Crystal record: Hf3RuCo2 (P-3m1)

Hf3RuCo2 was modelled from Hf3FeCo2 (P-3m1) by replacing Fe by Ru.

How was it computed?
GPAW relaxed the cell in PBEsol, with GPAW's PBE PAW data sets, plane waves to 650 eV, Gaussian smearing of 0.1 eV. That geometry also served for r2SCAN (VASP) and TASK (VASP). A copy was also relaxed with the machine-learned potential PET-OMat-S.

Computing times, on virtual CPUs of a shared Intel Xeon server
Method | k-points | One run
PBEsol (GPAW) | 9×9×3 | 8.5 min on 8 CPUs
r2SCAN (VASP) | 9×9×3 | not given
TASK (VASP) | 9×9×3 | not given
PET-OMat-S | n/a | under 1 s on 1 CPU
PBEsol+DMFT (w2dynamics) | 8×8×4 | not given
One run is the wall time to compute the 12-atom cell from scratch, at fixed geometry with those k-points, plus any analysis of its bands, orbitals and charges, which differs between methods. DMFT's k-points and times are for primitive cells, which can have fewer atoms, and one run covers its bands and all the iterations of its loop.

TASK is a meta-GGA for band gaps, whose exchange depends strongly on the kinetic energy density, with LDA correlation. The density of states is a broadened average over interpolated bands, and can be 20% or more from the value at the Fermi level itself. The spins were started parallel, and another order may lie lower.

Where are the atoms?
The crystal is trigonal (P-3m1). Its primitive cell in POSCAR format:
Hf3RuCo2
1.0
2.2335 3.8685 0
2.2335 -3.8685 0
0 0 -10.9375
Ru Co Hf
2 4 6
Direct
0.3333 0.6667 0.8324
0.6667 0.3333 0.1676
0 0 0
0 0 0.5
0.3333 0.6667 0.3337
0.6667 0.3333 0.6663
0 0 0.2541
0 0 0.7459
0.3333 0.6667 0.084
0.6667 0.3333 0.916
0.3333 0.6667 0.5802
0.6667 0.3333 0.4198

What does the calculation predict?
Property | Method and value
Formation energy (eV/atom) | PBEsol gives −0.488, PET-OMat-S gives −0.511
Spin moment per atom (μB) | PBEsol gives 0.27, r2SCAN gives 0.33, TASK gives 0.31
Volume per atom (Å³) | PBEsol gives 15.75, PET-OMat-S gives 16.28
Bulk modulus (GPa) | PET-OMat-S gives 161
Density of states within 0.4 eV of E_F (states/eV per atom) | PBEsol gives 0.76, r2SCAN gives 0.42, TASK gives 0.36

It has no band gap in PBEsol, and the states at the Fermi level are mainly Co d and Hf d. Dynamical mean-field theory (PBEsol+DMFT in w2dynamics; U = 7.3 eV and J = 0.88 eV on Co d; U = 4.7 eV and J = 0.62 eV on Ru d) describes the paramagnet at 600 K. Such results depend on U and J. The paramagnet is a metal whose quasiparticles are damped, so its mass enhancement is rough. It has a mass enhancement of 1.8 and no large unscreened d moment.

What is known of its stability?
At 0 K, PET-OMat-S finds no imaginary vibration in a supercell of 48 atoms.